Relaxed structures: Mg4Co

In Mg4Co, every Mg atom was replaced by Li, Ag, Cd or In. Each began in the structure of Mg4Co, and the atoms and the lattice relaxed within its symmetry.

Mg4Co (I4/m), relaxed in BEEF-vdW (VASP):
{"group": "I4/m", "cell": {"a": 7.729, "c": 3.146}, "sites": [["Co", "2a", 0, 0, 0], ["Mg", "8h", 0.077, 0.7337, 0.5]]}

Mg4Co (I4/m), relaxed in HSE12s (our DFT code):
{"group": "I4/m", "cell": {"a": 7.66, "c": 3.149}, "sites": [["Co", "2a", 0, 0, 0], ["Mg", "8h", 0.0757, 0.7385, 0.5]]}

Mg4Co (I4/m), relaxed in WC (SIESTA):
{"group": "I4/m", "cell": {"a": 7.636, "c": 3.116}, "sites": [["Co", "2a", 0, 0, 0], ["Mg", "8h", 0.0777, 0.734, 0.5]]}

Li4Co (I4/m), spin-polarized, unstable to distortion according to a learned potential, relaxed in PBEsol (our DFT code):
{"group": "I4/m", "cell": {"a": 7.597, "c": 2.577}, "sites": [["Co", "2a", 0, 0, 0], ["Li", "8h", 0.088, 0.7263, 0.5]]}

Li4Co (I4/m), spin-polarized, unstable to distortion according to a learned potential, relaxed in BEEF-vdW (VASP):
{"group": "I4/m", "cell": {"a": 7.599, "c": 2.624}, "sites": [["Co", "2a", 0, 0, 0], ["Li", "8h", 0.0887, 0.7215, 0.5]]}

Li4Co (I4/m), spin-polarized, unstable to distortion according to a learned potential, relaxed in HSE06 (our DFT code):
{"group": "I4/m", "cell": {"a": 7.933, "c": 2.594}, "sites": [["Co", "2a", 0, 0, 0], ["Li", "8h", 0.0915, 0.7182, 0.5]]}

Ag4Co (I4/m), spin-polarized, unstable to distortion according to a learned potential, relaxed in r2SCAN (our DFT code):
{"group": "I4/m", "cell": {"a": 7.503, "c": 2.902}, "sites": [["Ag", "8h", 0.0899, 0.7146, 0.5], ["Co", "2a", 0, 0, 0]]}

Ag4Co (I4/m), spin-polarized, unstable to distortion according to a learned potential, relaxed in PBEsol (our DFT code):
{"group": "I4/m", "cell": {"a": 7.425, "c": 2.833}, "sites": [["Ag", "8h", 0.0899, 0.7149, 0.5], ["Co", "2a", 0, 0, 0]]}

Ag4Co (I4/m), spin-polarized, unstable to distortion according to a learned potential, relaxed in BEEF-vdW (VASP):
{"group": "I4/m", "cell": {"a": 7.657, "c": 2.952}, "sites": [["Ag", "8h", 0.0893, 0.7159, 0.5], ["Co", "2a", 0, 0, 0]]}

Ag4Co (I4/m), spin-polarized, unstable to distortion according to a learned potential, relaxed in HSE06 (our DFT code):
{"group": "I4/m", "cell": {"a": 7.564, "c": 2.973}, "sites": [["Ag", "8h", 0.0921, 0.7129, 0.5], ["Co", "2a", 0, 0, 0]]}

Cd4Co (I4/m), relaxed in BEEF-vdW (VASP):
{"group": "I4/m", "cell": {"a": 8.11, "c": 3.091}, "sites": [["Cd", "8h", 0.0622, 0.7308, 0.5], ["Co", "2a", 0, 0, 0]]}

Cd4Co (I4/m), relaxed in HSE06 (our DFT code):
{"group": "I4/m", "cell": {"a": 7.846, "c": 3.061}, "sites": [["Cd", "8h", 0.0712, 0.7304, 0.5], ["Co", "2a", 0, 0, 0]]}

In4Co (I4/mmm), unstable to distortion according to a learned potential, relaxed in r2SCAN (our DFT code):
{"group": "I4/mmm", "cell": {"a": 8.657, "c": 2.913}, "sites": [["Co", "2a", 0, 0, 0], ["In", "8j", 0, 0.262, 0.5]]}

In4Co (I4/mmm), unstable to distortion according to a learned potential, relaxed in PBEsol (our DFT code):
{"group": "I4/mmm", "cell": {"a": 8.559, "c": 2.911}, "sites": [["Co", "2a", 0, 0, 0], ["In", "8j", 0, 0.263, 0.5]]}

In4Co (I4/mmm), unstable to distortion according to a learned potential, relaxed in BEEF-vdW (VASP):
{"group": "I4/mmm", "cell": {"a": 8.842, "c": 3.013}, "sites": [["Co", "2a", 0, 0, 0], ["In", "8j", 0, 0.2613, 0.5]]}

In4Co (I4/mmm), unstable to distortion according to a learned potential, relaxed in HSE12s (our DFT code):
{"group": "I4/mmm", "cell": {"a": 8.592, "c": 2.943}, "sites": [["Co", "2a", 0, 0, 0], ["In", "8j", 0, 0.2611, 0.5]]}

In4Co (I4/mmm), unstable to distortion according to a learned potential, relaxed in HSE06 (our DFT code):
{"group": "I4/mmm", "cell": {"a": 8.584, "c": 2.946}, "sites": [["Co", "2a", 0, 0, 0], ["In", "8j", 0, 0.2619, 0.5]]}

In4Co (I4/mmm), unstable to distortion according to a learned potential, relaxed in WC (SIESTA):
{"group": "I4/mmm", "cell": {"a": 8.562, "c": 2.939}, "sites": [["Co", "2a", 0, 0, 0], ["In", "8j", 0, 0.2638, 0.5]]}

In4Co (I4/m), held on the lattice of Mg4Co, relaxed in r2SCAN (our DFT code):
{"group": "I4/m", "cell": {"a": 7.674, "c": 3.117}, "sites": [["Co", "2a", 0, 0, 0], ["In", "8h", 0.0648, 0.7306, 0.5]]}

In4Co (I4/m), held on the lattice of Mg4Co, relaxed in PBEsol (our DFT code):
{"group": "I4/m", "cell": {"a": 7.689, "c": 3.094}, "sites": [["Co", "2a", 0, 0, 0], ["In", "8h", 0.066, 0.7307, 0.5]]}

In4Co (I4/m), held on the lattice of Mg4Co, relaxed in BEEF-vdW (VASP):
{"group": "I4/m", "cell": {"a": 7.729, "c": 3.146}, "sites": [["Co", "2a", 0, 0, 0], ["In", "8h", 0.0704, 0.7298, 0.5]]}

In4Co (I4/m), held on the lattice of Mg4Co, relaxed in HSE06 (our DFT code):
{"group": "I4/m", "cell": {"a": 7.682, "c": 3.12}, "sites": [["Co", "2a", 0, 0, 0], ["In", "8h", 0.0642, 0.7319, 0.5]]}
